Relaxed structures: Rh4Pd

In Rh4Pd, a fraction x of the Rh atoms was replaced by Ni. Every composition used one cell of 10 atoms with 8 of these sites, and the atoms and the lattice relaxed.

Rh4Pd (Immm), relaxed in r2SCAN:
{"group": "Immm", "cell": {"a": 2.704, "b": 3.811, "c": 13.528}, "sites": [["Pd", "2a", 0, 0, 0], ["Rh", "4i", 0, 0, 0.2013], ["Rh", "4i", 0, 0, 0.3978]]}

Rh4Pd (Immm), relaxed in PBEsol:
{"group": "Immm", "cell": {"a": 2.688, "b": 3.792, "c": 13.445}, "sites": [["Pd", "2a", 0, 0, 0], ["Rh", "4i", 0, 0, 0.2012], ["Rh", "4i", 0, 0, 0.398]]}

Rh4Pd (Immm), relaxed in HSE06 (doubtful: a missing or small moment may come from starting with too little spin, or none):
{"group": "Immm", "cell": {"a": 2.693, "b": 3.783, "c": 13.49}, "sites": [["Pd", "2a", 0, 0, 0], ["Rh", "4i", 0, 0, 0.2014], ["Rh", "4i", 0, 0, 0.3975]]}

Rh4Pd (started in Immm), relaxed in HSEsol (doubtful: a missing or small moment may come from starting with too little spin, or none):
{"group": "C2/m", "cell": {"a": 4.606, "b": 13.37, "c": 2.671, "beta": 125.44}, "sites": [["Pd", "2a", 0, 0, 0], ["Rh", "4g", 0, 0.2014, 0], ["Rh", "4g", 0, 0.3978, 0]]}

NiRh7Pd2 (C2), spin-polarized, relaxed in HSEsol (doubtful):
{"group": "C2", "cell": {"a": 4.651, "b": 13.464, "c": 4.652, "beta": 109.46}, "sites": [["Ni", "2b", 0, 0.6977, 0.5], ["Pd", "2a", 0, 0.0001, 0], ["Pd", "2b", 0, 0.5031, 0.5], ["Rh", "2a", 0, 0.1985, 0], ["Rh", "2a", 0, 0.3961, 0], ["Rh", "2a", 0, 0.6053, 0], ["Rh", "2a", 0, 0.7997, 0], ["Rh", "2b", 0, 0.106, 0.5], ["Rh", "2b", 0, 0.2999, 0.5], ["Rh", "2b", 0, 0.8937, 0.5]]}

Ni2Rh2Pd (Immm), spin-polarized, relaxed in r2SCAN:
{"group": "Immm", "cell": {"a": 2.658, "b": 3.666, "c": 13.288}, "sites": [["Ni", "4i", 0, 0, 0.3984], ["Pd", "2a", 0, 0, 0], ["Rh", "4i", 0, 0, 0.1994]]}

Ni2Rh2Pd (Immm), spin-polarized, relaxed in PBEsol:
{"group": "Immm", "cell": {"a": 2.645, "b": 3.62, "c": 13.128}, "sites": [["Ni", "4i", 0, 0, 0.3981], ["Pd", "2a", 0, 0, 0], ["Rh", "4i", 0, 0, 0.1997]]}

Ni2Rh2Pd (started in Immm), spin-polarized, relaxed in HSEsol:
{"group": "C2/m", "cell": {"a": 4.52, "b": 13.228, "c": 2.667, "beta": 126.0}, "sites": [["Ni", "4g", 0, 0.3997, 0], ["Pd", "2a", 0, 0, 0], ["Rh", "4g", 0, 0.1997, 0]]}

Ni7RhPd2 (C2), spin-polarized, relaxed in PBEsol:
{"group": "C2", "cell": {"a": 4.369, "b": 12.86, "c": 4.368, "beta": 107.84}, "sites": [["Ni", "2a", 0, 0.3952, 0], ["Ni", "2a", 0, 0.6056, 0], ["Ni", "2a", 0, 0.7988, 0], ["Ni", "2b", 0, 0.1062, 0.5], ["Ni", "2b", 0, 0.2995, 0.5], ["Ni", "2b", 0, 0.7026, 0.5], ["Ni", "2b", 0, 0.8916, 0.5], ["Pd", "2a", 0, 0.9971, 0], ["Pd", "2b", 0, 0.5001, 0.5], ["Rh", "2a", 0, 0.2033, 0]]}

Ni7RhPd2 (C2), spin-polarized, relaxed in HSE06:
{"group": "C2", "cell": {"a": 4.438, "b": 13.419, "c": 4.432, "beta": 106.39}, "sites": [["Ni", "2a", 0, 0.3939, 0], ["Ni", "2a", 0, 0.6063, 0], ["Ni", "2a", 0, 0.8003, 0], ["Ni", "2b", 0, 0.107, 0.5], ["Ni", "2b", 0, 0.301, 0.5], ["Ni", "2b", 0, 0.702, 0.5], ["Ni", "2b", 0, 0.8905, 0.5], ["Pd", "2a", 0, 0.998, 0], ["Pd", "2b", 0, 0.4995, 0.5], ["Rh", "2a", 0, 0.2015, 0]]}

Ni7RhPd2 (C2), spin-polarized, relaxed in HSEsol:
{"group": "C2", "cell": {"a": 4.389, "b": 13.134, "c": 4.377, "beta": 106.87}, "sites": [["Ni", "2a", 0, 0.3935, 0], ["Ni", "2a", 0, 0.6065, 0], ["Ni", "2a", 0, 0.7999, 0], ["Ni", "2b", 0, 0.1071, 0.5], ["Ni", "2b", 0, 0.3011, 0.5], ["Ni", "2b", 0, 0.7021, 0.5], ["Ni", "2b", 0, 0.8911, 0.5], ["Pd", "2a", 0, 0.998, 0], ["Pd", "2b", 0, 0.4998, 0.5], ["Rh", "2a", 0, 0.201, 0]]}

Ni4Pd (Immm), spin-polarized, relaxed in r2SCAN:
{"group": "Immm", "cell": {"a": 2.57, "b": 3.486, "c": 12.858}, "sites": [["Ni", "4i", 0, 0, 0.2026], ["Ni", "4i", 0, 0, 0.3903], ["Pd", "2a", 0, 0, 0]]}

Ni4Pd (Immm), spin-polarized, relaxed in PBEsol:
{"group": "Immm", "cell": {"a": 2.553, "b": 3.476, "c": 12.751}, "sites": [["Ni", "4i", 0, 0, 0.2027], ["Ni", "4i", 0, 0, 0.3913], ["Pd", "2a", 0, 0, 0]]}

Ni4Pd (started in Immm), spin-polarized, relaxed in HSEsol:
{"group": "C2/m", "cell": {"a": 4.316, "b": 13.132, "c": 2.643, "beta": 127.74}, "sites": [["Ni", "4g", 0, 0.2013, 0], ["Ni", "4g", 0, 0.3924, 0], ["Pd", "2a", 0, 0, 0]]}
